Computed properties of K2Y2S3O (Pm)

This crystal was derived from KYS2 (R-3m) by replacing 25% of the S by O in an ordered pattern.

How was it computed?
PBEsol: plane-wave DFT (VASP), gave the structure
MACE-MPA-0: machine-learned potential, relaxed for itself

Computing times, on virtual CPUs of a shared server
Method | k-points | One run
PBEsol (VASP) | 7×4×4 | 2.8 min on 1 CPU
MACE-MPA-0 | n/a | under 1 s on 1 CPU
One run is the wall time to compute the 8-atom cell from scratch, at fixed geometry with those k-points, plus any analysis of its bands, orbitals and charges, which differs between methods.

The formation energy's elemental references include the S8 molecule.

Where are the atoms?
The crystal is monoclinic (Pm). Its primitive cell in fractional coordinates:
a, b, c = 3.843, 6.683, 7.609 Å; α, β, γ = 107.38°, 90°, 90°
O 0 0.2839 0.8702
S 0.5 0.7592 0.7789
S 0 0.7363 0.1951
S 0.5 0.2327 0.2106
K 0.5 0.9948 0.4887
K 0 0.5024 0.4875
Y 0 0.0157 0.9865
Y 0.5 0.4749 0.9824

What does the calculation predict?
Property | Method and value
Band gap (eV) | PBEsol gives 2.19
Formation energy (eV/atom) | PBEsol gives −2.112, MACE-MPA-0 gives −2.092
Volume per atom (Å³) | PBEsol gives 23.31, MACE-MPA-0 gives 24.32
Mean static permittivity | PBEsol gives 12.4
Bulk modulus (GPa) | PBEsol gives 43, MACE-MPA-0 gives 42
Harmonic-mean hole mass (m_e) | PBEsol gives 0.63
Mean electronic permittivity | PBEsol gives 4.66
Shear modulus (GPa) | PBEsol gives 27, MACE-MPA-0 gives 26
Debye temperature from elasticity (K) | PBEsol gives 334, MACE-MPA-0 gives 327

In PBEsol the gap is direct in this ordered cell; the valence edge is mainly S p; the conduction edge is mainly Y d.

What is known of its stability?
At 0 K, PBEsol finds no imaginary vibration at the zone centre. Its PBEsol energy of mixing from KYS2 and KYO2 in the R-3m structure is +56 meV/atom.